Relaxed structures: KNbO3

One point defect at a time was put into KNbO3: O vacancy; K vacancy; Nb vacancy. The perfect cell has 35 atoms. Its lattice was held, and the atoms relaxed.

A neutral O vacancy in KNbO3 (R3m), 35-atom cell, relaxed in PBE (VASP):
34
Lattice="0 0 7.0594 8.6023 -1.6555 -2.3531 5.7349 6.6221 2.3531" pbc="T T T"
O 2.854 0.034 -0.208
O 10.03 2.453 -0.197
K 5.735 0 -0.148
O 8.617 -0.033 -0.09
Nb 11.372 3.254 0.913
Nb 5.833 3.368 1.144
O 4.335 -0.816 2.177
O 7.227 -0.816 2.22
K 2.88 1.646 2.202
O 5.759 1.691 2.209
K 8.588 1.663 2.215
O 4.301 4.139 2.205
O 10.004 4.122 2.191
O 12.856 4.07 2.199
O 7.175 4.17 2.253
Nb 14.158 4.845 3.226
Nb 5.735 0 3.382
Nb 8.668 4.967 3.397
O 4.244 0.817 4.542
O 10.033 0.775 4.492
O 2.786 3.202 4.521
K 8.591 -1.646 4.561
O 7.136 0.816 4.586
K 5.769 3.299 4.558
O 8.603 3.312 4.558
K 11.437 3.324 4.558
O 7.173 5.849 4.624
Nb 8.537 1.654 5.72
Nb 3.047 1.777 5.89
O 7.202 2.501 6.925
O 4.35 2.553 6.916
O 11.447 4.932 6.906
K 8.617 4.96 6.901
O 5.816 5.076 6.947

A neutral K vacancy in KNbO3 (R3m), 35-atom cell, spin-polarized, relaxed in PBE (VASP):
{"group": "R3", "cell": {"a": 15.173, "c": 7.059}, "sites": [["K", "9b", 0.047, 0.8089, 0.6538], ["K", "9b", 0.1426, 0.4288, 0.9857], ["Nb", "3a", 0, 0, 0.503], ["Nb", "9b", 0.047, 0.812, 0.1662], ["Nb", "9b", 0.1449, 0.4311, 0.5002], ["O", "9b", 0.0013, 0.5013, 0.9677], ["O", "9b", 0.0216, 0.4046, 0.3007], ["O", "9b", 0.0245, 0.9037, 0.3075], ["O", "9b", 0.0711, 0.2159, 0.9691], ["O", "9b", 0.0722, 0.7127, 0.9672], ["O", "9b", 0.119, 0.0237, 0.634], ["O", "9b", 0.1902, 0.7394, 0.6361]]}

A neutral Nb vacancy in KNbO3 (R3m), 35-atom cell, spin-polarized, relaxed in PBE (VASP):
34
Lattice="0 0 7.0594 8.6023 -1.6555 -2.3531 5.7349 6.6221 2.3531" pbc="T T T"
O 8.573 0.115 -0.375
O 10.04 2.477 -0.338
O 3.005 0.024 -0.158
K 5.951 -0.168 -0.056
Nb 11.335 3.371 0.979
Nb 5.607 3.225 1.152
O 9.92 4.082 2.03
K 8.55 1.582 2.141
O 12.717 3.838 2.119
O 7.119 4.126 2.129
O 5.688 1.612 2.195
O 11.435 1.667 2.168
O 4.231 4.059 2.157
O 7.052 -0.816 2.308
K 2.63 1.539 2.332
Nb 5.867 -0.031 3.381
Nb 8.653 4.979 3.485
O 8.595 3.286 4.382
O 7.246 5.714 4.353
O 4.218 0.848 4.527
O 10.077 0.844 4.519
O 7.11 0.904 4.506
K 11.591 3.378 4.49
O 10.039 5.746 4.548
K 5.759 3.49 4.636
O 1.438 1.211 4.833
Nb 3.045 1.569 5.801
Nb 8.534 1.674 5.767
O 4.355 2.637 6.842
K 8.527 5.059 6.85
O 7.167 2.477 6.899
O 11.448 4.988 6.944
K 0.01 -0.002 6.979
O 6.017 4.897 7.243
